Relaxed structures: InGaAl3As5

Films of InGaAl3As5 with (100) faces were cut to different thicknesses. Each has the bulk's composition, and bare surfaces. Indices refer to the conventional cell of the ordered crystal (Imm2). On the tetragonal axes of the simpler crystal in which Al and Ga aren't told apart, (100) is of the type {100}. The in-plane lattice was held at the bulk's, and all atoms relaxed.

The (100) surface of InGaAl3As5 (Imm2), 4.1 Å film, relaxed in PBEsol (Quantum ESPRESSO):
20
Lattice="28.7681 0 0 0 4.0725 0 0 0 15.0353" pbc="T T F"
As 15.817 0 6.005
As 3.786 0 6.104
As 9.987 0 6.115
As 21.013 0 6.486
As 27.329 0 6.602
Al 14.854 2.036 6.973
In 8.801 2.036 7.156
Al 3.045 2.036 7.261
Al 5.703 0 7.546
Ga 11.93 0 7.53
Al 20.087 2.036 7.49
Ga 26.314 2.036 7.505
Al 17.429 0 7.774
In 23.185 0 7.879
Al 0.47 0 8.063
As 12.945 2.036 8.433
As 6.629 2.036 8.55
As 18.17 2.036 8.931
As 24.371 2.036 8.92
As 1.433 2.036 9.03

The (100) surface of InGaAl3As5 (Imm2), 6.1 Å film, relaxed in PBEsol (Quantum ESPRESSO):
30
Lattice="28.7681 0 0 0 4.0725 0 0 0 17.0706" pbc="T T F"
As 10.322 0 6.247
As 21.402 0 6.166
As 4.27 0 6.299
As 15.857 0 6.3
As 27.406 0 6.304
In 8.851 2.036 6.827
Al 3.08 2.036 6.93
Al 14.665 2.036 6.931
Al 20.239 2.036 6.87
Ga 26.198 2.036 6.931
Al 5.393 0 8.535
Ga 11.333 0 8.535
Al 16.976 0 8.535
In 22.658 0 8.535
Al 28.532 0 8.535
As 1.215 2.036 8.535
As 6.838 2.036 8.535
As 12.801 2.036 8.535
As 18.43 2.036 8.535
As 24.34 2.036 8.535
Al 3.08 2.036 10.14
Al 14.665 2.036 10.14
Ga 26.198 2.036 10.14
In 8.851 2.036 10.244
Al 20.239 2.036 10.2
As 4.27 0 10.771
As 10.322 0 10.823
As 15.857 0 10.771
As 27.406 0 10.766
As 21.402 0 10.904

The (100) surface of InGaAl3As5 (Imm2), 8.1 Å film, relaxed in PBEsol (Quantum ESPRESSO):
40
Lattice="28.7681 0 0 0 4.0725 0 0 0 19.106" pbc="T T F"
As 4.228 0 6.223
As 10.347 0 6.192
As 21.373 0 6.166
As 15.891 0 6.33
As 27.385 0 6.3
In 8.947 2.036 6.933
Al 3.123 2.036 7.002
Al 20.292 2.036 7.007
Al 14.762 2.036 7.079
Ga 26.254 2.036 7.059
Al 5.489 0 8.333
Ga 11.46 0 8.383
In 22.8 0 8.391
Al 28.637 0 8.422
Al 17.099 0 8.471
As 6.886 2.036 8.504
As 1.28 2.036 8.581
As 12.872 2.036 8.605
As 18.512 2.036 8.669
As 24.428 2.036 8.652
As 4.127 0 10.437
As 10.044 0 10.454
As 15.664 0 10.525
As 27.256 0 10.501
As 21.27 0 10.602
Al 2.715 2.036 10.635
In 8.416 2.036 10.715
Al 14.253 2.036 10.684
Ga 25.844 2.036 10.723
Al 19.873 2.036 10.773
Al 0.378 0 12.027
Ga 11.87 0 12.047
Al 5.908 0 12.098
Al 17.507 0 12.104
In 23.331 0 12.173
As 1.507 2.036 12.776
As 13.001 2.036 12.806
As 6.989 2.036 12.94
As 18.612 2.036 12.883
As 24.731 2.036 12.914
